Crystal record: Mn2CuAl2Ga (I4/mmm)

Mn2CuAl2Ga was derived from Fe2CuAl3 (P4/mmm) by replacing 33.3% of the Al by Ga in an ordered pattern, then replacing Fe by Mn.

How was it computed?
We optimised the atoms and lattice with plane-wave PBEsol in VASP, keeping the symmetry. For comparison we relaxed it with the machine-learned potential PET-OMat-S.

Computing times, on virtual CPUs of a shared AMD EPYC server
Method | k-points | One run
PBEsol (VASP) | 8×8×8 | 5.4 min on 16 CPUs
PET-OMat-S | n/a | under 1 s on 1 CPU
One run is the wall time to compute the 12-atom cell from scratch, at fixed geometry with those k-points, plus any analysis of its bands, orbitals and charges, which differs between methods.

The cell's proportions changed by 31% as it relaxed. The formation energy's elemental references include antiferromagnetic fcc Mn. The density of states is a broadened average over interpolated bands, and can be 20% or more from the value at the Fermi level itself. The spins were started parallel, and another order may lie lower.

Where are the atoms?
data_Mn2CuAl2Ga
_symmetry_space_group_name_H-M 'I4/mmm'
_symmetry_Int_Tables_number 139
_cell_length_a 3.848
_cell_length_b 3.848
_cell_length_c 20.766
_cell_angle_alpha 90
_cell_angle_beta 90
_cell_angle_gamma 90
loop_
_atom_site_label
_atom_site_fract_x
_atom_site_fract_y
_atom_site_fract_z
Al1 0 0 0.5
Al2 0 0 0
Al3 0 0 0.3346
Ga1 0 0 0.1652
Mn1 0 0.5 0.0836
Cu1 0 0.5 0.25

What is known of its stability?
At 0 K, PET-OMat-S finds no imaginary vibration in a supercell of 48 atoms.

What does the calculation predict?
Property | PBEsol | PET-OMat-S
Formation energy (eV/atom) | −0.201 | −0.223
Spin moment per atom (μB) | 0.76 | n/a
Volume per atom (Å³) | 12.81 | 13.32
Bulk modulus (GPa) | n/a | 131
Density of states within 0.4 eV of E_F (states/eV per atom) | 0.46 | n/a

It has no band gap in PBEsol, and the states at the Fermi level are mainly Mn d.